Bi2SeSI2 (Pmc21)

Bi2SeSI2 was modelled from BiSI (Pnma) by replacing 50% of the S by Se in an ordered pattern.

How was it computed?
Structure relaxed by r2SCAN in the program VASP. Also run on that structure: G0W0@PBE (VASP). Relaxed separately: PBEsol (GPAW).

Computing times, on virtual CPUs of a shared Intel Xeon server
Method | k-points | One run
r2SCAN (VASP) | 3×6×2 | not given
r2SCAN (GPAW) | 3×6×2 | 6.4 min on 8 CPUs
PBEsol (GPAW) | 3×6×2 | 2.5 min on 2 CPUs
GLLB-SC (GPAW) | 3×6×2 | 2.6 min on 2 CPUs
HSE06+D3(BJ) (VASP) | 2×3×1 | not given
G0W0@PBE (VASP) | 1×3×1 | not given
One run is the wall time to compute the 12-atom cell from scratch, at fixed geometry with those k-points, plus any analysis of its bands, orbitals and charges, which differs between methods.

A machine-learned potential finds that this structure, once disturbed, distorts and gains at least 16 meV per atom. The G0W0@PBE k-mesh misses a band edge, which was reached by a step of 0.47 eV along the r2SCAN bands. Spin-orbit coupling is left out of the properties listed below, though the crystal holds Bi and I. The formation energy's elemental references include the I2 molecule and the S8 molecule.

What does the calculation predict?
Method | Band gap (eV) | Formation energy (eV/atom) | Volume per atom (Å³) | Harmonic-mean electron mass (m_e)
r2SCAN | 1.91 | −0.559 | 34.06 | 0.368
G0W0@PBE | 2.34 | n/a | n/a | n/a
PBEsol | 1.42 | −0.534 | 31.01 | 0.287

In r2SCAN the gap is indirect; the valence edge is mainly I p and Se p; the conduction edge is mainly Bi p.

What is known of its stability?
At 0 K, local-orbital LDA in the program CP2K finds no imaginary vibration at the zone centre.

Where are the atoms?
The crystal is orthorhombic (Pmc21). Its primitive cell in fractional coordinates:
a, b, c = 8.892, 4.226, 10.876 Å; α, β, γ = 90°, 90°, 90°
Se 0.8299 0.75 0.0447
Se 0.3299 0.75 0.4553
S 0.6578 0.25 0.5377
S 0.1578 0.25 0.9623
I 0.9844 0.25 0.3205
I 0.5228 0.75 0.8207
I 0.4844 0.25 0.1795
I 0.0228 0.75 0.6793
Bi 0.887 0.25 0.8725
Bi 0.1181 0.75 0.1246
Bi 0.387 0.25 0.6275
Bi 0.6181 0.75 0.3754